Relaxed structures: BN

In BN, a fraction x of the B atoms was replaced by Al. Every composition used one cell of 8 atoms with 4 of these sites, and the atoms and the lattice relaxed.

AlBN2 (P-4m2), relaxed in PBEsol (VASP):
{"group": "P-4m2", "cell": {"a": 2.796, "c": 4.126}, "sites": [["Al", "1a", 0, 0, 0], ["B", "1c", 0.5, 0.5, 0.5], ["N", "2g", 0, 0.5, 0.7091]]}

Al3BN4 (P-43m), relaxed in PBEsol (VASP):
{"group": "P-43m", "cell": {"a": 4.196}, "sites": [["Al", "3d", 0, 0, 0.5], ["B", "1b", 0.5, 0.5, 0.5], ["N", "4e", 0.2731, 0.2731, 0.7269]]}
